Cubic Cr3GaO from first principles

This crystal was modelled from Cr3GaN (Pm-3m) by replacing N by O.

Method
Structure relaxed by PBEsol in the program VASP. Relaxed separately: SCAN (VASP) and PBE (Quantum ESPRESSO).

Computing times, on virtual CPUs of a shared server
Method | k-points | One run
PBEsol (VASP) | 9×9×9 | not given
PBE (Quantum ESPRESSO) | 9×9×9 | 66 s on 2 CPUs
SCAN (VASP) | 9×9×9 | not given
One run is the wall time to compute the 5-atom cell from scratch, at fixed geometry with those k-points, plus any analysis of its bands, orbitals and charges, which differs between methods.

The density of states is a broadened average over interpolated bands, and can be 20% or more from the value at the Fermi level itself. The properties listed below are for a state with no moment on Cr.

Structure
The crystal is cubic, Pm-3m (No. 221), with a = 3.784 Å. Its sites are O 1b (1/2, 1/2, 1/2); Cr 3c (0, 1/2, 1/2); Ga 1a (0, 0, 0).

Properties
Property | PBEsol | SCAN | PBE
Formation energy (eV/atom) | −0.460 | −0.241 | −0.314
Volume per atom (Å³) | 10.84 | 10.94 | 11.27
Bulk modulus (GPa) | 245 | n/a | n/a
Density of states at E_F (states/eV per atom) | 0.96 | 0.68 | 0.99
Shear modulus (GPa) | 122 | n/a | n/a
Debye temperature from elasticity (K) | 608 | n/a | n/a

It has no band gap in PBEsol, and the states at the Fermi level are mainly Cr d.